Relaxed structures: WHfS2Se2

One point defect at a time was put into WHfS2Se2: S-on-Se antisite (next to 3 W); Se vacancy (next to 3 Hf). The perfect cell has 24 atoms. Its lattice was held, and the atoms relaxed.

A neutral S-on-Se antisite (next to 3 W) in WHfS2Se2 (P3m1), 24-atom cell, relaxed in rev-vdW-DF2 (VASP):
{"group": "P3m1", "cell": {"a": 6.805, "c": 12.629}, "sites": [["Hf", "1a", 0, 0, 0.7427], ["Hf", "3d", 0.0001, 0.5001, 0.7434], ["S", "1a", 0, 0, 0.1272], ["S", "1a", 0, 0, 0.3666], ["S", "1c", "2/3", "1/3", 0.6195], ["S", "3d", 0.0007, 0.5003, 0.1306], ["S", "3d", 0.1667, 0.3334, 0.6191], ["Se", "1c", "2/3", "1/3", 0.8843], ["Se", "3d", 0.1666, 0.3331, 0.8841], ["Se", "3d", 0.5, 0, 0.3793], ["W", "1c", "2/3", "1/3", 0.2473], ["W", "3d", 0.1644, 0.3288, 0.2475]]}

A neutral Se vacancy (next to 3 Hf) in WHfS2Se2 (P3m1), 24-atom cell, relaxed in rev-vdW-DF2 (VASP):
{"group": "P3m1", "cell": {"a": 6.805, "c": 12.629}, "sites": [["Hf", "1a", 0, 0, 0.7477], ["Hf", "3d", 0.0378, 0.5189, 0.7382], ["S", "1a", 0, 0, 0.1272], ["S", "1c", "2/3", "1/3", 0.6588], ["S", "3d", 0.1621, 0.3242, 0.6134], ["S", "3d", 0.5001, 0.0003, 0.1272], ["Se", "1a", 0, 0, 0.3762], ["Se", "3d", 0.1669, 0.3339, 0.8869], ["Se", "3d", 0.5003, 0.0006, 0.3765], ["W", "1c", "2/3", "1/3", 0.2445], ["W", "3d", 0.1667, 0.3334, 0.2447]]}
